Computed properties of Hf3ZrV4Sn4 (Amm2)

This crystal was derived from HfNbSn (I4/mmm) by replacing Nb by V, then replacing 25% of the Hf by Zr in an ordered pattern.

Method
The DFT code relaxed the cell in r2SCAN, with the DFT code's soft PAW datasets, plane waves to 500 eV, Gaussian smearing of 0.1 eV. A copy was also relaxed with the hybrid HSE03, PBEsol and the machine-learned potential SevenNet-0.

Computing times, on virtual CPUs of a shared AMD EPYC server
Method | k-points | One run
r2SCAN | 6×6×6 | 3.2 min on 1 CPU
PBEsol | 6×6×6 | 1.7 min on 1 CPU
HSE03 | 6×6×6 | 90 s on 12 CPUs
SevenNet-0 | n/a | under 1 s on 1 CPU
PBEsol+DMFT (w2dynamics) | 6×6×6 | not given
One run is the wall time to compute the 12-atom cell from scratch, at fixed geometry with those k-points, plus any analysis of its bands, orbitals and charges, which differs between methods. DMFT's k-points and times are for primitive cells, which can have fewer atoms, and one run covers its bands and all the iterations of its loop.

HSE03 tends to make a metal's bands too wide and its moments too large, so a GGA is often nearer to measurement. HSE03 is the screened hybrid HSE with about the range that was first printed for it, which is shorter than HSE06's. The density of states is a broadened average over interpolated bands, and can be 20% or more from the value at the Fermi level itself. The k-mesh alone can make changes of about 3% in the density of states, so its trend here is hardly resolved.

Structure
The crystal is orthorhombic (Amm2). Its primitive cell in POSCAR format:
Hf3ZrV4Sn4
1.0
3.9287 3.9287 0
3.9286 -3.9286 0
-1.9643 -1.9643 -7.4885
V Sn Zr Hf
4 4 1 3
Direct
0.7498 0.2535 0.0005
0.2508 0.7465 0.0005
0.7498 0.7465 0.0005
0.2508 0.2535 0.0005
0.6286 0 0.2572
0.1305 0.5 0.2611
0.87 0.5 0.7401
0.371 0 0.7421
0.825 0 0.6499
0.327 0.5 0.6541
0.6733 0.5 0.3465
0.1735 0 0.347

Properties
Formation energy (eV/atom): r2SCAN gives −0.257, PBEsol gives −0.257, SevenNet-0 gives −0.258
Volume per atom (Å³): r2SCAN gives 19.26, HSE03 gives 19.18, PBEsol gives 18.80, SevenNet-0 gives 20.37
Bulk modulus (GPa): SevenNet-0 gives 88
Density of states within 0.4 eV of E_F (states/eV per atom): r2SCAN gives 0.63, HSE03 gives 0.48, PBEsol gives 0.69

It has no band gap in r2SCAN, and the states at the Fermi level are mainly V d and Hf d. It has none in HSE03 either. Dynamical mean-field theory (PBEsol+DMFT in w2dynamics; U = 4.9 eV and J = 0.64 eV on V d) describes the paramagnet at 600 K. Such results depend on U and J. The paramagnet is a Fermi liquid. It has a mass enhancement of 1.3 and no large unscreened d moment.

Stability
At 0 K, r2SCAN finds it unstable, with imaginary vibration at the zone centre (down to 48i cm⁻¹).